Magnetic moments of V6Rh7Ga16 (Fm-3m)

The starting structure is that of Hf6Rh7Al16 (Fm-3m), with Hf replaced by V, and Al replaced by Ga.

VASP relaxed the atoms and the lattice in PBE, with PBE PAW potentials (V_pv, Ga_d, Rh_pv), a 520 eV cutoff, Gaussian smearing of 0.1 eV and 4×4×4 k-points along the computed cell's own vectors. The spins are collinear and spin–orbit coupling is left out, so no moment has an orbital part. An atom's moment is the part within a sphere round it, so the atoms' moments needn't add up to the cell's. In a test, such moments on V to Ni lay typically 0.2 to 0.4 μB from measured ordered moments. In a test, a search of spin orders like the one below ended with antiparallel spins for three in four known antiferromagnets, and with parallel ones for seven in eight ferromagnets.

Computing times, on virtual CPUs of a shared server
Method | k-points | Work | Runs | Total CPU time
PBE (VASP) | 4×4×4 | 1 cell of 29 atoms, relaxed | 10 | 11 h
A total includes any relaxation, mostly from another method's geometry, and further runs for band edges, spin states, other properties or references, whose cells and meshes can differ.

The PBE formation energy is against the pure elements, each relaxed by the same method, and has no fitted corrections. In a test on known compounds, such values lay typically 0.05 eV per atom from measured enthalpies, and over 0.18 in one case of ten. It doesn't show whether the crystal is stable against other compounds.

The crystal is cubic (Fm-3m). Its 29-atom cell in fractional coordinates:
a, b, c = 8.578, 8.578, 8.578 Å; α, β, γ = 60°, 60°, 60°
V 0.748 0.252 0.252
V 0.252 0.748 0.748
V 0.252 0.748 0.252
V 0.252 0.252 0.748
V 0.748 0.252 0.748
V 0.748 0.748 0.252
Ga 0.3701 0.3701 0.3701
Ga 0.3701 0.3701 0.8898
Ga 0.8898 0.3701 0.3701
Ga 0.3701 0.8898 0.3701
Ga 0.6299 0.6299 0.6299
Ga 0.6299 0.6299 0.1102
Ga 0.6299 0.1102 0.6299
Ga 0.1102 0.6299 0.6299
Ga 0.1274 0.1274 0.1274
Ga 0.1274 0.1274 0.6179
Ga 0.6179 0.1274 0.1274
Ga 0.1274 0.6179 0.1274
Ga 0.8726 0.8726 0.8726
Ga 0.8726 0.8726 0.3821
Ga 0.8726 0.3821 0.8726
Ga 0.3821 0.8726 0.8726
Rh 0 0 0
Rh 0.5 0 0
Rh 0 0.5 0.5
Rh 0 0.5 0
Rh 0 0 0.5
Rh 0.5 0 0.5
Rh 0.5 0.5 0

Spin moments in μB, in the same order of atoms:
PBE: 1.83 1.83 1.83 1.83 1.83 1.83 −0.02 −0.02 −0.02 −0.02 −0.02 −0.02 −0.02 −0.02 −0.02 −0.02 −0.02 −0.02 −0.02 −0.02 −0.02 −0.02 0.05 0.10 0.10 0.10 0.10 0.10 0.10

Net spin moment of the 29-atom cell: PBE gives 12.52 μB
Formation energy: PBE gives −0.362 eV/atom
Volume: PBE gives 15.39 Å³ per atom

In PBE the state given has parallel spins, and no gap or one of under 0.1 eV. Its spins started with sizes of 2.5 μB on V. The crystal was first relaxed from a start with parallel spins, and two other patterns of signs were then tried at that geometry. The first state is the one given. The nearest other had antiparallel spins that don't cancel, with a net moment of 8.47 μB for this cell, and lay 61 meV per atom of V above it. An order that wasn't tried may lie lower. The relaxation kept the symmetry of the atoms and their starting spins. Any distortions of under 0.02 Å were then averaged out.